Relaxed structures: ZrPtSi2

Superlattices of ZrPtSi2 and ZrPdSi2 were built with (001) interfaces. Each has n planes of Pt and then n of Pd, and n was varied. Indices refer to the conventional cell of the ordered crystal (Pmn21). Each stands free: its atoms and lattice relaxed, so the two kinds of layer share one in-plane lattice. The two pure crystals are given unstrained, in the same structure.

Zr2PdPtSi4 (Pm), 2 + 2 superlattice, relaxed in PBEsol (VASP):
{"group": "Pm", "cell": {"a": 5.801, "b": 4.03, "c": 10.568, "beta": 90.01}, "sites": [["Pd", "1a", 0.4012, 0, 0.6761], ["Pd", "1b", 0.597, 0.5, 0.4368], ["Pt", "1a", 0.3955, 0, 0.1837], ["Pt", "1b", 0.607, 0.5, 0.9263], ["Si", "1a", 0.3418, 0, 0.428], ["Si", "1a", 0.3521, 0, 0.934], ["Si", "1a", 0.7587, 0, 0.3218], ["Si", "1a", 0.7754, 0, 0.8186], ["Si", "1b", 0.2301, 0.5, 0.5696], ["Si", "1b", 0.2343, 0.5, 0.0713], ["Si", "1b", 0.6531, 0.5, 0.1787], ["Si", "1b", 0.6542, 0.5, 0.6828], ["Zr", "1a", 0.9094, 0, 0.0673], ["Zr", "1a", 0.9095, 0, 0.5686], ["Zr", "1b", 0.0816, 0.5, 0.3175], ["Zr", "1b", 0.0991, 0.5, 0.8189]]}
